Relaxed structures from a DFT study of B on Mg's site in MgF2 (P42/mnm)

They can include metastable forms and reference structures, such as a clean host or a free molecule. Learned potentials proposed many of the starting structures, and made any amorphous part.

A periodic cell (BF52Mg25, charge +1), relaxed in DD-RSH-CAM:
78
Lattice="9.2388 0 -3.0447 0 4.6194 -9.1341 4.6194 9.2388 0" pbc="T T T"
F 8.721 5.235 -11.284
Mg 6.784 7.057 -10.704
F 10.184 8.248 -10.663
Mg 11.503 11.505 -10.672
F 10.105 12.941 -10.657
F 8.376 10.03 -10.629
Mg 4.645 4.626 -9.154
F 6.077 6.014 -9.201
F 7.87 7.743 -9.207
F 7.862 12.417 -9.159
F 12.49 12.51 -9.188
F 10.637 6.002 -9.146
F 3.177 7.792 -9.146
Mg 9.312 9.149 -9.136
Mg 4.563 9.292 -9.131
F 10.64 10.634 -9.135
F 6.046 10.66 -9.136
Mg 9.285 4.58 -9.017
F 1.499 5.831 -8.95
B 0.624 4.74 -8.777
F 1.12 3.915 -7.73
F 8.363 10.047 -7.651
F 12.946 10.209 -7.697
F 5.518 3.74 -7.645
F 3.754 5.542 -7.614
F 8.357 5.536 -7.626
Mg 6.934 6.933 -7.624
F 5.52 8.334 -7.649
F 10.169 8.287 -7.601
F 3.688 10.084 -7.585
Mg 7.068 11.447 -7.637
Mg 11.529 11.582 -7.638
Mg 2.433 6.986 -7.521
F 7.76 3.313 -6.151
F 6.033 10.687 -6.152
F 3.226 3.2 -6.128
Mg 4.648 4.621 -6.096
Mg 9.211 4.624 -6.052
F 10.635 6.004 -6.076
F 6.023 6.051 -6.092
F 7.821 7.832 -6.093
Mg 4.648 9.247 -6.095
Mg 9.262 9.212 -6.086
F 10.574 10.689 -6.142
F 3.248 7.832 -6.018
F 8.254 1.099 -4.826
Mg 2.334 2.279 -4.586
Mg 6.888 2.34 -4.605
F 10.123 3.64 -4.567
F 5.515 3.758 -4.554
F 3.707 5.527 -4.59
Mg 6.913 6.955 -4.556
F 10.107 8.318 -4.563
F 8.326 10.119 -4.579
F 0.924 3.685 -4.534
F 8.307 5.513 -4.535
Mg 2.326 6.913 -4.512
Mg 11.518 6.921 -4.531
F 5.513 8.387 -4.53
F 3.229 3.217 -3.092
Mg 9.24 4.549 -3.052
Mg 4.585 4.67 -3.062
Mg 4.484 9.369 -3.095
F 1.442 1.365 -3.035
F 5.983 1.44 -3.03
F 7.797 3.215 -3.024
F 10.569 5.934 -3.039
F 5.997 6.089 -2.982
F 12.337 7.64 -3.014
F 3.243 7.831 -3.019
F 7.784 7.84 -2.978
Mg 9.242 9.231 -3.046
Mg 2.362 2.351 -1.601
F 3.699 0.914 -1.509
F 5.461 3.788 -1.515
F 3.663 5.494 -1.539
Mg 7.072 6.779 -1.504
F 5.264 8.672 -0.799

A periodic cell (BF52Mg25, net moment 1 μB), relaxed in DD-RSH-CAM:
78
Lattice="9.2388 0 -3.0447 0 4.6194 -9.1341 4.6194 9.2388 0" pbc="T T T"
F 10.153 8.244 -10.653
Mg 11.536 11.528 -10.672
F 10.131 12.956 -10.656
Mg 6.92 6.94 -10.646
F 8.375 10.078 -10.645
F 8.263 5.686 -10.343
B 0.692 4.6 -9.138
Mg 4.656 4.636 -9.145
Mg 9.142 4.704 -9.071
F 1.517 5.777 -9.139
F 10.69 5.981 -9.112
F 5.961 6.084 -9.094
F 3.162 7.77 -9.138
F 7.782 7.915 -9.081
Mg 4.599 9.238 -9.138
Mg 9.278 9.181 -9.126
F 6.065 10.633 -9.14
F 10.64 10.626 -9.14
F 7.929 12.392 -9.14
F 12.477 12.443 -9.143
F 1.068 3.879 -7.986
F 12.941 10.166 -7.687
F 5.525 3.739 -7.626
F 3.714 5.512 -7.608
Mg 6.915 6.959 -7.601
F 5.499 8.345 -7.606
F 10.168 8.297 -7.596
F 3.689 10.079 -7.609
F 8.377 10.102 -7.613
Mg 7.04 11.471 -7.647
Mg 11.535 11.563 -7.625
F 8.324 5.572 -7.533
Mg 2.362 6.93 -7.54
F 6.016 10.692 -6.158
F 3.199 3.221 -6.135
F 7.769 3.298 -6.139
Mg 4.639 4.622 -6.092
Mg 9.216 4.615 -6.067
F 10.649 5.996 -6.071
F 6.005 6.059 -6.067
F 7.814 7.856 -6.067
Mg 4.62 9.245 -6.101
Mg 9.26 9.225 -6.08
F 10.578 10.686 -6.131
F 3.232 7.817 -6.047
F 12.877 10.3 -4.881
Mg 2.303 2.317 -4.606
Mg 6.916 2.316 -4.581
F 10.132 3.646 -4.575
F 0.879 3.725 -4.589
F 5.52 3.737 -4.569
F 3.73 5.513 -4.566
Mg 6.927 6.947 -4.554
F 10.121 8.317 -4.572
F 8.324 10.143 -4.582
F 8.32 5.516 -4.542
Mg 2.329 6.897 -4.526
Mg 11.539 6.901 -4.539
F 5.519 8.374 -4.542
F 1.437 1.387 -3.075
F 3.216 3.217 -3.095
Mg 9.267 9.244 -3.053
Mg 4.531 9.318 -3.097
F 5.99 1.434 -3.048
F 7.802 3.233 -3.046
Mg 4.632 4.622 -3.047
Mg 9.234 4.554 -3.048
F 10.58 5.937 -3.041
F 6.017 6.076 -2.991
F 12.375 7.626 -3.042
F 3.26 7.799 -3.032
F 7.82 7.839 -3.009
Mg 2.355 2.326 -1.6
F 3.714 0.904 -1.532
F 5.503 3.721 -1.518
F 3.694 5.457 -1.537
Mg 7.049 6.843 -1.503
F 5.684 8.501 -1.16

A periodic cell (BF52Mg25, charge -1), relaxed in DD-RSH-CAM:
78
Lattice="9.2388 0 -3.0447 0 4.6194 -9.1341 4.6194 9.2388 0" pbc="T T T"
Mg 11.502 11.549 -10.672
F 10.134 12.995 -10.65
Mg 6.879 6.948 -10.636
F 10.101 8.319 -10.64
F 8.291 10.147 -10.629
F 8.201 5.66 -10.386
Mg 4.644 4.606 -9.116
Mg 9.112 4.725 -9.087
F 10.633 6.043 -9.09
F 5.932 6.08 -9.068
F 3.112 7.779 -9.124
F 7.738 7.914 -9.087
Mg 4.584 9.271 -9.14
Mg 9.19 9.255 -9.137
F 10.625 10.645 -9.125
F 6.025 10.652 -9.068
F 12.456 12.449 -9.134
B 1.383 4.476 -8.959
F 8.174 12.213 -9.007
F 1.308 5.855 -8.869
F 1.057 4.023 -7.681
F 12.942 10.185 -7.666
F 5.567 3.781 -7.576
F 3.655 5.512 -7.597
Mg 11.495 6.909 -7.576
Mg 6.889 6.966 -7.583
F 10.082 8.295 -7.64
F 5.463 8.354 -7.612
F 3.655 10.095 -7.61
Mg 7.066 11.444 -7.622
Mg 11.533 11.558 -7.608
F 8.298 5.569 -7.54
Mg 2.315 7.011 -7.502
F 8.334 10.047 -7.545
F 3.202 3.218 -6.111
F 7.779 3.276 -6.118
Mg 4.623 4.632 -6.075
Mg 9.21 4.612 -6.063
F 10.625 5.978 -6.064
F 5.982 6.057 -6.073
F 7.808 7.831 -6.054
F 12.233 7.904 -6.147
Mg 9.259 9.19 -6.066
Mg 4.598 9.274 -6.099
F 5.994 10.717 -6.15
F 10.583 10.659 -6.127
F 3.197 7.853 -6.039
F 12.897 10.272 -4.806
F 5.519 8.386 -4.668
Mg 2.284 2.319 -4.594
Mg 6.921 2.292 -4.572
F 0.864 3.741 -4.593
F 5.473 3.674 -4.593
F 3.701 5.527 -4.562
F 8.337 5.535 -4.584
F 8.312 10.15 -4.578
F 10.101 3.651 -4.54
Mg 6.889 6.944 -4.512
Mg 11.566 6.95 -4.547
F 10.096 8.324 -4.542
F 1.426 1.416 -3.069
F 3.198 3.236 -3.089
Mg 4.652 4.628 -3.055
F 6.155 5.815 -3.129
Mg 4.516 9.239 -3.06
F 5.967 1.437 -3.042
F 7.776 3.235 -3.035
Mg 9.145 4.643 -3.025
F 10.568 5.965 -3.037
F 12.354 7.685 -3.018
F 7.829 7.862 -3.014
Mg 9.231 9.252 -3.037
F 5.273 7.846 -2.154
Mg 2.323 2.344 -1.604
F 3.703 0.939 -1.5
F 5.45 3.694 -1.491
F 3.68 5.474 -1.544
Mg 6.824 7.134 -1.436
